Crystal record: Pb2MgSnTe4 (R-3m)

This crystal was modelled from Pb2CdSnSe4 (R-3m; itself made from Pb3CdSe4 by substitution) by replacing Se by Te, then replacing Cd by Mg.

Method
Our DFT code relaxed the cell in r2SCAN, with our DFT code's soft PAW datasets, plane waves to 500 eV, Gaussian smearing of 0.1 eV. A copy was also relaxed with the hybrid HSE06 (our DFT code) and PBEsol (our DFT code).

Computing times, on virtual CPUs of a shared AMD EPYC server
Method | k-points | One run
r2SCAN (our DFT code) | 9×9×9 | 2.4 min on 1 CPU
PBEsol (our DFT code) | 9×9×9 | 95 s on 1 CPU
OFR2 (VASP) | 9×9×9 | not given
SCAN (VASP) | 9×9×9 | not given
PBE0 (our DFT code) | 4×4×4 | 53 s on 2 CPUs
HSE06 (our DFT code) | 9×9×9 | 52 s on 16 CPUs
One run is the wall time to compute the 8-atom cell from scratch, at fixed geometry with those k-points, plus any analysis of its bands, orbitals and charges, which differs between methods. Semilocal runs correct the energies, forces and stresses of PBE0 (our DFT code) for a coarse k-mesh, and a single run's time leaves them out.

Spin-orbit coupling is left out of the properties listed below, though the crystal holds Pb and Te.

Properties
Property | Method and value
Band gap (eV) | r2SCAN gives 0.59, HSE06 gives 0.70, PBEsol gives 0.31
Formation energy (eV/atom) | r2SCAN gives −0.551, HSE06 gives −0.530, PBEsol gives −0.455
Volume per atom (Å³) | r2SCAN gives 32.13, HSE06 gives 31.86, PBEsol gives 30.97
Bulk modulus (GPa) | PBEsol gives 47
Harmonic-mean electron mass (m_e) | r2SCAN gives 0.166, HSE06 gives 0.157, PBEsol gives 0.149
Harmonic-mean hole mass (m_e) | r2SCAN gives 0.14, HSE06 gives 0.14, PBEsol gives 0.12

In r2SCAN the gap is indirect; the valence edge is mainly Te p; the conduction edge is mainly Pb p and Sn p. PBE0 typically makes a semiconductor's gap 0.5 eV too wide. The hybrid PBE0 in our DFT code disagrees on the band gap, giving 1.25 eV.

Stability
At 0 K, r2SCAN finds no imaginary vibration at the zone centre.

Structure
Trigonal, R-3m (No. 166, hexagonal axes), with a = 4.486 Å, c = 44.252 Å
Te 6c (0, 0, 0.1252), 6c (0, 0, 0.3693)
Mg 3a (0, 0, 0)
Sn 3b (0, 0, 1/2)
Pb 6c (0, 0, 0.2521)

Mg has 6 Te at 3.04 Å; Sn has 6 Te at 3.17 Å.